Relaxed structures: Cu3TaS4

The amount of Zn in Cu3TaS4 was varied, by putting it in place of one Cu atom in cells of 32 and 16 atoms. In each cell the atoms and the lattice relaxed.

Cu3TaS4 (P-43m), relaxed in LAK (VASP):
{"group": "P-43m", "cell": {"a": 5.589}, "sites": [["Cu", "3d", 0, 0, 0.5], ["S", "4e", 0.2393, 0.2393, 0.7607], ["Ta", "1a", 0, 0, 0]]}

Zn substituting for Cu in Cu3TaS4 (P-43m), 8.33% Zn, relaxed in PBEsol (GPAW):
{"group": "I-42m", "cell": {"a": 10.9, "c": 10.91}, "sites": [["Cu", "2a", 0, 0, 0], ["Cu", "4c", 0, 0.5, 0], ["Cu", "16j", 0.0022, 0.2503, 0.7508], ["S", "8i", 0.1233, 0.1233, 0.8734], ["S", "8i", 0.1246, 0.1246, 0.369], ["S", "16j", 0.122, 0.3769, 0.1277], ["Ta", "4d", 0, 0.5, 0.25], ["Ta", "4e", 0, 0, 0.2466], ["Zn", "2b", 0, 0, 0.5]]}

Zn substituting for Cu in Cu3TaS4 (P-43m), 8.33% Zn, relaxed in LAK (VASP):
{"group": "I-42m", "cell": {"a": 11.171, "c": 11.252}, "sites": [["Cu", "2a", 0, 0, 0], ["Cu", "4c", 0, 0.5, 0], ["Cu", "16j", 0.0035, 0.2504, 0.7505], ["S", "8i", 0.12, 0.12, 0.3679], ["S", "8i", 0.121, 0.121, 0.8715], ["S", "16j", 0.1189, 0.3792, 0.1306], ["Ta", "4d", 0, 0.5, 0.25], ["Ta", "4e", 0, 0, 0.2444], ["Zn", "2b", 0, 0, 0.5]]}

Zn substituting for Cu in Cu3TaS4 (P-43m), 16.7% Zn, relaxed in PBEsol (GPAW) (doubtful):
{"group": "I-4m2", "cell": {"a": 7.678, "c": 11.054}, "sites": [["Cu", "2a", 0, 0, 0], ["Cu", "8h", 0.246, 0.254, 0.25], ["S", "8i", 0, 0.2467, 0.1254], ["S", "8i", 0, 0.2475, 0.6313], ["Ta", "4e", 0, 0, 0.2452], ["Zn", "2b", 0, 0, 0.5]]}

Zn substituting for Cu in Cu3TaS4 (P-43m), 16.7% Zn, relaxed in LAK (VASP):
{"group": "I-4m2", "cell": {"a": 7.836, "c": 11.699}, "sites": [["Cu", "2a", 0, 0, 0], ["Cu", "8h", 0.2442, 0.2558, 0.25], ["S", "8i", 0, 0.2323, 0.6354], ["S", "8i", 0, 0.2435, 0.1263], ["Ta", "4e", 0, 0, 0.2382], ["Zn", "2b", 0, 0, 0.5]]}
